Relaxed structures: Sb2S3

In a sheet of Sb2S3, one Sb atom in 12 (3-fold site) was replaced by Ti or Sn. All runs used one cell of 30 atoms, in which the atoms and the in-plane lattice relaxed.

A sheet of Sb2S3, relaxed in PBEsol (VASP):
30
Lattice="-5.6588 6.9468 0 -5.6588 -6.9468 0 0 0 19.3719" pbc="T T F"
S -9.431 0.546 6.399
S -5.659 0.546 6.399
S -1.886 0.546 6.399
S -7.545 -2.54 6.599
S -3.773 -2.54 6.599
S -5.659 4.407 6.599
Sb -7.545 -0.352 7.819
Sb -3.773 -0.352 7.819
Sb -5.659 6.595 7.819
Sb -5.659 -3.821 7.964
Sb -7.545 3.126 7.964
Sb -3.773 3.126 7.964
S -9.431 -1.98 9.619
S -5.659 -1.98 9.619
S -1.886 -1.98 9.619
S -9.431 1.98 9.753
S -5.659 1.98 9.753
S -1.886 1.98 9.753
Sb -7.545 -3.126 11.408
Sb -3.773 -3.126 11.408
Sb -5.659 3.821 11.408
Sb -5.659 -6.595 11.553
Sb -7.545 0.352 11.553
Sb -3.773 0.352 11.553
S -5.659 -4.407 12.773
S -7.545 2.54 12.773
S -3.773 2.54 12.773
S -9.431 -0.546 12.973
S -5.659 -0.546 12.973
S -1.886 -0.546 12.973

Ti substituting for Sb (3-fold site) in a sheet of Sb2S3, 1 in 12, relaxed in PBEsol (VASP):
30
Lattice="-5.668 6.8969 0 -5.668 -6.8969 0 0 0 19.3719" pbc="T T F"
S -9.473 0.399 6.355
S -1.863 0.399 6.355
S -5.668 0.474 6.392
S -7.545 -2.635 6.614
S -3.791 -2.635 6.614
S -5.668 4.193 6.598
Sb -7.554 -0.41 7.823
Sb -3.782 -0.41 7.823
Sb -5.668 6.49 7.785
Sb -5.668 -3.837 7.987
Sb -7.531 3.001 7.954
Sb -3.805 3.001 7.954
S -9.409 -2.045 9.598
S -1.927 -2.045 9.598
S -5.668 -1.949 9.618
S -5.668 1.957 9.775
S -9.637 1.845 9.994
S -1.699 1.845 9.994
Sb -5.668 3.911 11.383
Sb -7.577 -3.042 11.478
Sb -3.759 -3.042 11.478
Sb -7.543 0.392 11.523
Sb -3.793 0.392 11.523
Ti -5.668 -6 11.639
S -9.71 -0.426 12.604
S -1.626 -0.426 12.604
S -7.555 2.582 12.774
S -3.781 2.582 12.774
S -5.668 -4.138 12.957
S -5.668 -0.421 13.007

Sn substituting for Sb (3-fold site) in a sheet of Sb2S3, 1 in 12, spin-polarized, relaxed in PBEsol (VASP):
30
Lattice="-5.6503 6.94 0 -5.6503 -6.94 0 0 0 19.3719" pbc="T T F"
S -9.423 0.523 6.378
S -5.65 0.534 6.399
S -1.878 0.523 6.378
S -7.543 -2.549 6.6
S -3.757 -2.549 6.6
S -5.65 4.357 6.599
Sb -7.538 -0.361 7.818
Sb -3.763 -0.361 7.818
Sb -5.65 6.575 7.798
Sb -5.65 -3.815 7.97
Sb -7.53 3.104 7.973
Sb -3.771 3.104 7.973
S -9.42 -1.993 9.622
S -5.65 -1.968 9.611
S -1.88 -1.993 9.622
S -9.465 1.951 9.804
S -5.65 1.993 9.754
S -1.836 1.951 9.804
Sb -5.65 3.861 11.402
Sb -7.528 -3.11 11.457
Sb -3.773 -3.11 11.457
Sb -7.522 0.366 11.524
Sb -3.778 0.366 11.524
Sn -5.65 -6.428 11.579
S -7.537 2.538 12.777
S -3.764 2.538 12.777
S -5.65 -4.275 12.883
S -9.404 -0.609 12.861
S -1.897 -0.609 12.861
S -5.65 -0.551 12.956
